Relaxed structures: CrSBr

In CrSBr, every Cr atom was replaced by Co, Ga, Dy or Lu. Each began in the structure of CrSBr, and the atoms and the lattice relaxed within its symmetry.

CrSBr (Pmmn), spin-polarized, relaxed in rVV10 (VASP):
{"group": "Pmmn", "origin": 2, "cell": {"a": 3.571, "b": 4.773, "c": 7.928}, "sites": [["Br", "2a", 0.25, 0.25, 0.3566], ["Cr", "2b", 0.25, 0.75, 0.8709], ["S", "2a", 0.25, 0.25, 0.9252]]}

CoSBr (Pmmn), spin-polarized, relaxed in rVV10 (VASP):
{"group": "Pmmn", "origin": 2, "cell": {"a": 3.442, "b": 4.471, "c": 7.829}, "sites": [["Br", "2a", 0.25, 0.25, 0.349], ["Co", "2b", 0.25, 0.75, 0.873], ["S", "2a", 0.25, 0.25, 0.9398]]}

GaSBr (Pmmn), unstable to distortion according to a learned potential, relaxed in rVV10 (VASP):
{"group": "Pmmn", "origin": 2, "cell": {"a": 3.601, "b": 5.187, "c": 7.591}, "sites": [["Br", "2a", 0.25, 0.25, 0.369], ["Ga", "2b", 0.25, 0.75, 0.8784], ["S", "2a", 0.25, 0.25, 0.9067]]}

LuSBr (Pmmn), relaxed in rVV10 (VASP):
{"group": "Pmmn", "origin": 2, "cell": {"a": 3.981, "b": 5.314, "c": 7.948}, "sites": [["Br", "2a", 0.25, 0.25, 0.3832], ["Lu", "2b", 0.25, 0.75, 0.8617], ["S", "2a", 0.25, 0.25, 0.9069]]}

GaSBr (Pmmn), held on the lattice of CrSBr, relaxed in rVV10 (VASP):
{"group": "Pmmn", "origin": 2, "cell": {"a": 3.574, "b": 4.773, "c": 7.927}, "sites": [["Br", "2a", 0.25, 0.25, 0.3684], ["Ga", "2b", 0.25, 0.75, 0.865], ["S", "2a", 0.25, 0.25, 0.9161]]}
